Computed properties of AgCuAu2Sn2 (Cmme)

The starting structure is that of CuAuSn (I4/mmm), with 1/2 of the Cu replaced by Ag in one ordered arrangement.

The geometry is from r2SCAN (our DFT code, 500 eV cutoff) under symmetry constraints. Values from PBEsol (our DFT code) and the machine-learned potential PET-OMat-S follow a separate relaxation.

Computing times, on virtual CPUs of a shared AMD EPYC server
Method | k-points | One run
r2SCAN (our DFT code) | 6×6×6 | 2.4 min on 1 CPU
r2SCAN (VASP) | 6×6×6 | not given
PBEsol (our DFT code) | 6×6×6 | 80 s on 1 CPU
r2SCAN+SOC (our DFT code) | 6×6×6 | 2 min on 4 CPUs
HSE06 (our DFT code) | 6×6×6 | 1.9 min on 12 CPUs
HISS (our DFT code) | 6×6×6 | 2 min on 12 CPUs
PET-OMat-S | n/a | under 1 s on 1 CPU
One run is the wall time to compute the 12-atom cell from scratch, at fixed geometry with those k-points, plus any analysis of its bands, orbitals and charges, which differs between methods.

The density of states is a broadened average over interpolated bands, and can be 20% or more from the value at the Fermi level itself.

data_AgCuAu2Sn2
_symmetry_space_group_name_H-M 'Cmme'
_symmetry_Int_Tables_number 67
_cell_length_a 5.855
_cell_length_b 13.287
_cell_length_c 5.952
_cell_angle_alpha 90
_cell_angle_beta 90
_cell_angle_gamma 90
loop_
_atom_site_label
_atom_site_fract_x
_atom_site_fract_y
_atom_site_fract_z
Cu1 0.25 0.25 0.5
Ag1 0.25 0.25 0
Sn1 0 0.0916 0.2529
Au1 0 0.1141 0.7285

Property | Method and value
Formation energy (eV/atom) | r2SCAN gives −0.046, PBEsol gives −0.109, PET-OMat-S gives −0.100
Volume per atom (Å³) | r2SCAN gives 19.29, PBEsol gives 18.80, PET-OMat-S gives 19.90
Bulk modulus (GPa) | PBEsol gives 103, PET-OMat-S gives 85
Density of states within 0.4 eV of E_F (states/eV per atom) | r2SCAN gives 0.30, PBEsol gives 0.32
Shear modulus (GPa) | PBEsol gives 29, PET-OMat-S gives 21
Debye temperature from elasticity (K) | PBEsol gives 199, PET-OMat-S gives 169
Highest phonon at Γ (cm⁻¹) | PBEsol gives 184, PET-OMat-S gives 169

It has no band gap in r2SCAN. It has none in HSE06 or HISS either.

At 0 K, PBEsol finds no imaginary vibration at the zone centre.